Relaxed structures: MoSn2S6

Sheets with different numbers of (0001) layers were taken from layered MoSn2S6, stacked as in the bulk. Each sheet stands free in vacuum, and its atoms and in-plane lattice relaxed.

A sheet of MoSn2S6 (R-3), 1 layer, relaxed in rev-vdW-DF2 (VASP):
9
Lattice="6.3618 0 0 -3.1809 5.5095 0 0 0 15.8104" pbc="T T F"
S 1.969 0 6.493
S -0.984 1.705 6.493
S 2.196 3.804 6.493
Mo 0 0 7.905
Sn 3.181 1.836 7.905
Sn 0 3.673 7.905
S 4.393 0 9.318
S 0.984 1.705 9.318
S -2.196 3.804 9.318

A sheet of MoSn2S6 (R-3), 2 layers, relaxed in rev-vdW-DF2 (VASP) (doubtful: the cells may differ in a second way, such as a distortion that only some of them made, so their differences needn't come from the stated change):
18
Lattice="6.3801 0 0 -3.1901 5.5253 0 0 0 21.3015" pbc="T T F"
S 1.894 0 6.47
S -0.947 1.64 6.47
S 2.243 3.885 6.47
Sn 3.19 1.842 7.711
Sn 0 3.684 7.712
Mo 0 0 8.149
S 4.367 0 9.297
S 1.007 1.743 9.297
S -2.184 3.782 9.297
S 2.183 0.099 12.004
S 5.203 1.841 12.004
S 2.184 3.585 12.004
Mo 3.19 1.842 13.153
Sn 0 0 13.591
Sn 0 3.684 13.59
S 4.137 0.202 14.831
S 1.296 1.841 14.831
S 4.137 3.482 14.831
